Relaxed structures: GaBNP

In GaBNP, every P atom was replaced by As or Sb. Each began in the structure of GaBNP, and the atoms and the lattice relaxed within its symmetry.

GaBNP (Pmn21), relaxed in MS2 (VASP):
{"group": "Pmn2_1", "cell": {"a": 3.183, "b": 5.53, "c": 5.25}, "sites": [["B", "2a", 0, 0.1177, 0.9718], ["Ga", "2a", 0, 0.4372, 0.5279], ["N", "2a", 0, 0.3945, 0.905], ["P", "2a", 0, 0.0557, 0.3453]]}

GaBNAs (Pmn21), relaxed in r2SCAN (VASP):
{"group": "Pmn2_1", "cell": {"a": 3.293, "b": 5.65, "c": 5.443}, "sites": [["As", "2a", 0, 0.0569, 0.3415], ["B", "2a", 0, 0.1311, 0.9647], ["Ga", "2a", 0, 0.4405, 0.5374], ["N", "2a", 0, 0.3999, 0.9064]]}

GaBNAs (Pmn21), relaxed in PBEsol (VASP):
{"group": "Pmn2_1", "cell": {"a": 3.283, "b": 5.644, "c": 5.423}, "sites": [["As", "2a", 0, 0.0561, 0.3408], ["B", "2a", 0, 0.1323, 0.9639], ["Ga", "2a", 0, 0.4407, 0.5383], ["N", "2a", 0, 0.4005, 0.9071]]}

GaBNSb (Pmn21), relaxed in PBEsol (VASP):
{"group": "Pmn2_1", "cell": {"a": 3.451, "b": 5.961, "c": 5.7}, "sites": [["B", "2a", 0, 0.1607, 0.955], ["Ga", "2a", 0, 0.4484, 0.5485], ["N", "2a", 0, 0.4129, 0.9085], ["Sb", "2a", 0, 0.0558, 0.338]]}

GaBNSb (Pmn21), relaxed in MS2 (VASP):
{"group": "Pmn2_1", "cell": {"a": 3.455, "b": 5.946, "c": 5.693}, "sites": [["B", "2a", 0, 0.1595, 0.9556], ["Ga", "2a", 0, 0.4507, 0.5469], ["N", "2a", 0, 0.4136, 0.9077], ["Sb", "2a", 0, 0.0562, 0.3398]]}

GaBNAs (Pmn21), held on the lattice of GaBNP, relaxed in r2SCAN (VASP):
{"group": "Pmn2_1", "cell": {"a": 3.196, "b": 5.546, "c": 5.286}, "sites": [["As", "2a", 0, 0.0574, 0.3417], ["B", "2a", 0, 0.131, 0.9647], ["Ga", "2a", 0, 0.4396, 0.5376], ["N", "2a", 0, 0.4016, 0.906]]}

GaBNAs (Pmn21), held on the lattice of GaBNP, relaxed in PBEsol (VASP):
{"group": "Pmn2_1", "cell": {"a": 3.184, "b": 5.533, "c": 5.269}, "sites": [["As", "2a", 0, 0.0565, 0.3407], ["B", "2a", 0, 0.1328, 0.9637], ["Ga", "2a", 0, 0.4389, 0.5388], ["N", "2a", 0, 0.403, 0.9068]]}
